Relaxed structures: InGaS2

Biaxial strain was applied to InGaS2 in the (0001) plane. Positive strain is tensile. Indices refer to the conventional cell of the ordered crystal (P-6m2). The atoms and the rest of the lattice relaxed, so that the only stress is the imposed one.

InGaS2 (P-6m2), relaxed in r2SCAN+rVV10 (VASP):
{"group": "P-6m2", "cell": {"a": 3.718, "c": 15.949}, "sites": [["Ga", "2g", 0, 0, 0.0765], ["In", "2h", "1/3", "2/3", 0.4127], ["S", "2g", 0, 0, 0.3338], ["S", "2h", "1/3", "2/3", 0.1396]]}

InGaS2 (P-6m2), +1.5% biaxial strain in the (0001) plane, relaxed in PBE+D3(BJ) (VASP):
{"group": "P-6m2", "cell": {"a": 3.783, "c": 15.702}, "sites": [["Ga", "2g", 0, 0, 0.0782], ["In", "2h", "1/3", "2/3", 0.4112], ["S", "2g", 0, 0, 0.3322], ["S", "2h", "1/3", "2/3", 0.1415]]}

InGaS2 (P-6m2), +1.5% biaxial strain in the (0001) plane, relaxed in r2SCAN+rVV10 (VASP):
{"group": "P-6m2", "cell": {"a": 3.774, "c": 15.812}, "sites": [["Ga", "2g", 0, 0, 0.0772], ["In", "2h", "1/3", "2/3", 0.4119], ["S", "2g", 0, 0, 0.3343], ["S", "2h", "1/3", "2/3", 0.1391]]}

InGaS2 (P-6m2), +1.5% biaxial strain in the (0001) plane, relaxed in optB88-vdW (CP2K):
{"group": "P-6m2", "cell": {"a": 3.84, "c": 15.799}, "sites": [["Ga", "2g", 0, 0, 0.0788], ["In", "2h", "1/3", "2/3", 0.4105], ["S", "2g", 0, 0, 0.3316], ["S", "2h", "1/3", "2/3", 0.1422]]}

InGaS2 (P-6m2), +3% biaxial strain in the (0001) plane, relaxed in PBE+D3(BJ) (VASP):
{"group": "P-6m2", "cell": {"a": 3.839, "c": 15.551}, "sites": [["Ga", "2g", 0, 0, 0.079], ["In", "2h", "1/3", "2/3", 0.4102], ["S", "2g", 0, 0, 0.3326], ["S", "2h", "1/3", "2/3", 0.1411]]}

InGaS2 (P-6m2), +3% biaxial strain in the (0001) plane, relaxed in r2SCAN+rVV10 (VASP):
{"group": "P-6m2", "cell": {"a": 3.83, "c": 15.66}, "sites": [["Ga", "2g", 0, 0, 0.078], ["In", "2h", "1/3", "2/3", 0.4109], ["S", "2g", 0, 0, 0.3347], ["S", "2h", "1/3", "2/3", 0.1387]]}

InGaS2 (P-6m2), +3% biaxial strain in the (0001) plane, relaxed in optB88-vdW (CP2K):
{"group": "P-6m2", "cell": {"a": 3.896, "c": 15.633}, "sites": [["Ga", "2g", 0, 0, 0.0798], ["In", "2h", "1/3", "2/3", 0.4094], ["S", "2g", 0, 0, 0.3318], ["S", "2h", "1/3", "2/3", 0.142]]}

InGaS2 (P-6m2), +4.5% biaxial strain in the (0001) plane, relaxed in PBE+D3(BJ) (VASP):
{"group": "P-6m2", "cell": {"a": 3.895, "c": 15.386}, "sites": [["Ga", "2g", 0, 0, 0.08], ["In", "2h", "1/3", "2/3", 0.4091], ["S", "2g", 0, 0, 0.3329], ["S", "2h", "1/3", "2/3", 0.1407]]}

InGaS2 (P-6m2), +4.5% biaxial strain in the (0001) plane, relaxed in LDA (GPAW):
{"group": "P-6m2", "cell": {"a": 3.844, "c": 15.074}, "sites": [["Ga", "2g", 0, 0, 0.0804], ["In", "2h", "1/3", "2/3", 0.4091], ["S", "2g", 0, 0, 0.3325], ["S", "2h", "1/3", "2/3", 0.1425]]}

InGaS2 (P-6m2), +4.5% biaxial strain in the (0001) plane, relaxed in r2SCAN+rVV10 (VASP):
{"group": "P-6m2", "cell": {"a": 3.885, "c": 15.486}, "sites": [["Ga", "2g", 0, 0, 0.0789], ["In", "2h", "1/3", "2/3", 0.4098], ["S", "2g", 0, 0, 0.3349], ["S", "2h", "1/3", "2/3", 0.1384]]}

InGaS2 (P-6m2), +4.5% biaxial strain in the (0001) plane, relaxed in optB88-vdW (CP2K):
{"group": "P-6m2", "cell": {"a": 3.953, "c": 15.48}, "sites": [["Ga", "2g", 0, 0, 0.0805], ["In", "2h", "1/3", "2/3", 0.4085], ["S", "2g", 0, 0, 0.3323], ["S", "2h", "1/3", "2/3", 0.1415]]}

InGaS2 (P-6m2), +4.5% biaxial strain in the (0001) plane, other dimensions held, relaxed in PBE+D3(BJ) (VASP):
{"group": "P-6m2", "cell": {"a": 3.895, "c": 15.843}, "sites": [["Ga", "2g", 0, 0, 0.078], ["In", "2h", "1/3", "2/3", 0.4113], ["S", "2g", 0, 0, 0.3367], ["S", "2h", "1/3", "2/3", 0.1377]]}

InGaS2 (P-6m2), +4.5% biaxial strain in the (0001) plane, other dimensions held, relaxed in r2SCAN+rVV10 (VASP):
{"group": "P-6m2", "cell": {"a": 3.885, "c": 15.947}, "sites": [["Ga", "2g", 0, 0, 0.077], ["In", "2h", "1/3", "2/3", 0.4121], ["S", "2g", 0, 0, 0.3388], ["S", "2h", "1/3", "2/3", 0.1353]]}

InGaS2 (P-6m2), +4.5% biaxial strain in the (0001) plane, other dimensions held, relaxed in optB88-vdW (CP2K):
{"group": "P-6m2", "cell": {"a": 3.953, "c": 15.967}, "sites": [["Ga", "2g", 0, 0, 0.0787], ["In", "2h", "1/3", "2/3", 0.4107], ["S", "2g", 0, 0, 0.3362], ["S", "2h", "1/3", "2/3", 0.1386]]}
